Relaxed structures: Zr4W

In Zr4W, a fraction x of the W atoms was replaced by Ta. Every composition used one cell of 10 atoms with 2 of these sites, and the atoms and the lattice relaxed.

Zr4W (P-1), relaxed in PBEsol (our DFT code):
{"group": "P-1", "cell": {"a": 3.392, "b": 5.771, "c": 5.773, "alpha": 85.11, "beta": 72.93, "gamma": 73.05}, "sites": [["W", "1a", 0, 0, 0], ["Zr", "2i", 0.2238, 0.1864, 0.3665], ["Zr", "2i", 0.4095, 0.3665, 0.8137]]}

Zr4W (P-1), relaxed in r2SCAN (our DFT code):
{"group": "P-1", "cell": {"a": 3.441, "b": 5.862, "c": 5.863, "alpha": 85.02, "beta": 72.97, "gamma": 73.03}, "sites": [["W", "1a", 0, 0, 0], ["Zr", "2i", 0.2268, 0.3625, 0.1833], ["Zr", "2i", 0.41, 0.816, 0.3632]]}

Zr4W (P-1), relaxed in HSE06 (our DFT code):
{"group": "P-1", "cell": {"a": 3.428, "b": 5.89, "c": 5.89, "alpha": 85.24, "beta": 73.1, "gamma": 73.14}, "sites": [["W", "1a", 0, 0, 0], ["Zr", "2i", 0.2293, 0.3601, 0.1805], ["Zr", "2i", 0.4102, 0.8204, 0.3591]]}

Zr8TaW (P-1), relaxed in vdW-DF3-opt1 (Quantum ESPRESSO):
{"group": "P-1", "cell": {"a": 5.772, "b": 5.774, "c": 6.965, "alpha": 72.12, "beta": 72.41, "gamma": 84.76}, "sites": [["Ta", "1a", 0, 0, 0], ["W", "1b", 0, 0, 0.5], ["Zr", "2i", 0.1848, 0.6219, 0.7897], ["Zr", "2i", 0.1926, 0.6343, 0.3023], ["Zr", "2i", 0.3654, 0.1874, 0.6024], ["Zr", "2i", 0.3785, 0.1891, 0.1161]]}

Zr8TaW (P-1), relaxed in r2SCAN (our DFT code):
{"group": "P-1", "cell": {"a": 5.819, "b": 5.841, "c": 7.112, "alpha": 72.02, "beta": 72.21, "gamma": 85.11}, "sites": [["Ta", "1a", 0, 0, 0], ["W", "1b", 0, 0, 0.5], ["Zr", "2i", 0.1757, 0.6271, 0.7867], ["Zr", "2i", 0.1886, 0.6431, 0.3052], ["Zr", "2i", 0.3624, 0.1872, 0.5995], ["Zr", "2i", 0.3863, 0.1911, 0.1144]]}

Zr8TaW (P-1), relaxed in HSE06 (our DFT code):
{"group": "P-1", "cell": {"a": 5.795, "b": 5.862, "c": 7.161, "alpha": 72.03, "beta": 71.98, "gamma": 85.77}, "sites": [["Ta", "1a", 0, 0, 0], ["W", "1b", 0, 0, 0.5], ["Zr", "2i", 0.1641, 0.6338, 0.7834], ["Zr", "2i", 0.1843, 0.6517, 0.3084], ["Zr", "2i", 0.363, 0.1893, 0.5965], ["Zr", "2i", 0.3963, 0.1957, 0.1102]]}

Zr4Ta (P-1), relaxed in PBEsol (our DFT code):
{"group": "P-1", "cell": {"a": 3.454, "b": 5.781, "c": 5.784, "alpha": 84.87, "beta": 72.66, "gamma": 72.76}, "sites": [["Ta", "1a", 0, 0, 0], ["Zr", "2i", 0.2162, 0.1903, 0.3777], ["Zr", "2i", 0.4062, 0.3785, 0.809]]}

Zr4Ta (P-1), relaxed in vdW-DF3-opt1 (Quantum ESPRESSO):
{"group": "P-1", "cell": {"a": 3.463, "b": 5.793, "c": 5.797, "alpha": 84.87, "beta": 72.65, "gamma": 72.76}, "sites": [["Ta", "1a", 0, 0, 0], ["Zr", "2i", 0.2162, 0.1905, 0.3775], ["Zr", "2i", 0.4065, 0.3783, 0.8088]]}
